Relaxed structures: Sr2VNbO6

In Sr2VNbO6, the spins of the V atoms were started parallel, alternating in sign from one plane of V to the next, or absent. Indices refer to the conventional cell of the ordered crystal (C2/m). On the cubic axes of the simpler crystal in which V and Nb aren't told apart, (001) is of the type {111} and (010) is of the type {110}. The atoms, the lattice and the sizes of the moments relaxed in each state.

Sr2VNbO6 (C2/m), spins ferromagnetic, relaxed in vdW-DF (SIESTA) (doubtful):
{"group": "C2/m", "cell": {"a": 9.849, "b": 5.686, "c": 5.7, "beta": 125.34}, "sites": [["Nb", "2a", 0, 0, 0], ["O", "4i", 0.2496, 0.5, 0.7796], ["O", "8j", 0.0152, 0.2504, 0.2655], ["Sr", "4i", 0.2498, 0, 0.7492], ["V", "2d", 0, 0.5, 0.5]]}

Sr2VNbO6 (C2/m), spins alternating (001) planes, relaxed in PBEsol (our DFT code):
{"group": "C2/m", "cell": {"a": 9.605, "b": 5.544, "c": 5.554, "beta": 125.31}, "sites": [["Nb", "2a", 0, 0, 0], ["O", "4i", 0.247, 0.5, 0.7714], ["O", "8j", 0.0124, 0.2529, 0.2655], ["Sr", "4i", 0.2498, 0, 0.7494], ["V", "2d", 0, 0.5, 0.5]]}

Sr2VNbO6 (C2/m), spins alternating (010) planes, relaxed in PBEsol (our DFT code):
{"group": "C2/m", "cell": {"a": 9.607, "b": 5.537, "c": 5.54, "beta": 125.21}, "sites": [["Nb", "2a", 0, 0, 0], ["O", "4i", 0.2469, 0.5, 0.7589], ["O", "8j", 0.006, 0.254, 0.26], ["Sr", "4i", 0.25, 0, 0.7499], ["V", "2d", 0, 0.5, 0.5]]}

Sr2VNbO6 (C2/m), no spin, relaxed in PBEsol (our DFT code):
{"group": "C2/m", "cell": {"a": 9.587, "b": 5.535, "c": 5.536, "beta": 125.27}, "sites": [["Nb", "2a", 0, 0, 0], ["O", "4i", 0.2455, 0.5, 0.751], ["O", "8j", 0.0028, 0.2545, 0.2574], ["Sr", "4i", 0.25, 0, 0.75], ["V", "2d", 0, 0.5, 0.5]]}

Sr2VNbO6 (C2/m), no spin, relaxed in vdW-DF (SIESTA):
{"group": "C2/m", "cell": {"a": 9.806, "b": 5.664, "c": 5.662, "beta": 125.25}, "sites": [["Nb", "2a", 0, 0, 0], ["O", "4i", 0.2465, 0.5, 0.7468], ["O", "8j", 0.0002, 0.2535, 0.2537], ["Sr", "4i", 0.25, 0.5, 0.25], ["V", "2d", 0, 0.5, 0.5]]}
